Relaxed structures: ZrTiO4

In strained ZrTiO4, one Ti atom in 5 was replaced by Sc, Nb or Ta. All runs used one cell of 30 atoms, in which the atoms and the lattice normal to the strained plane relaxed.

ZrTiO4 (I-4m2), under -1% of biaxial strain in the (001) plane, relaxed in LDA:
{"group": "I-4m2", "cell": {"a": 3.822, "c": 10.174}, "sites": [["O", "4e", 0, 0, 0.2129], ["O", "4f", 0, 0.5, 0.558], ["Ti", "2d", 0, 0.5, 0.75], ["Zr", "2a", 0, 0, 0]]}

Sc substituting for Ti in ZrTiO4 (I-4m2), under -1% of biaxial strain in the (001) plane, 1 in 5, spin-polarized, relaxed in LDA:
{"group": "I-4", "cell": {"a": 8.546, "c": 10.295}, "sites": [["O", "4e", 0, 0, 0.2136], ["O", "4f", 0, 0.5, 0.5474], ["O", "8g", 0.0904, 0.807, 0.4422], ["O", "8g", 0.0986, 0.3075, 0.2827], ["O", "8g", 0.1132, 0.2966, 0.7059], ["O", "8g", 0.1176, 0.811, 0.0609], ["Sc", "2d", 0, 0.5, 0.75], ["Ti", "8g", 0.1017, 0.8025, 0.253], ["Zr", "2a", 0, 0, 0], ["Zr", "8g", 0.1045, 0.2996, 0.5001]]}

Nb substituting for Ti in ZrTiO4 (I-4m2), under -1% of biaxial strain in the (001) plane, 1 in 5, spin-polarized, relaxed in LDA:
{"group": "I-4", "cell": {"a": 8.546, "c": 10.281}, "sites": [["Nb", "2d", 0, 0.5, 0.75], ["O", "4e", 0, 0, 0.2122], ["O", "4f", 0, 0.5, 0.5534], ["O", "8g", 0.0992, 0.8004, 0.4419], ["O", "8g", 0.0993, 0.3002, 0.7082], ["O", "8g", 0.101, 0.2994, 0.2875], ["O", "8g", 0.1014, 0.8018, 0.0592], ["Ti", "8g", 0.0944, 0.8, 0.2505], ["Zr", "2a", 0, 0, 0], ["Zr", "8g", 0.1023, 0.2978, 0.4963]]}

Ta substituting for Ti in ZrTiO4 (I-4m2), under -1% of biaxial strain in the (001) plane, 1 in 5, spin-polarized, relaxed in LDA:
{"group": "I-4", "cell": {"a": 8.546, "c": 10.284}, "sites": [["O", "4e", 0, 0, 0.2119], ["O", "4f", 0, 0.5, 0.5543], ["O", "8g", 0.0988, 0.3, 0.7087], ["O", "8g", 0.0995, 0.7998, 0.4418], ["O", "8g", 0.0996, 0.8007, 0.0588], ["O", "8g", 0.1014, 0.2995, 0.2878], ["Ta", "2d", 0, 0.5, 0.75], ["Ti", "8g", 0.0938, 0.7998, 0.2501], ["Zr", "2a", 0, 0, 0], ["Zr", "8g", 0.1024, 0.2976, 0.4964]]}
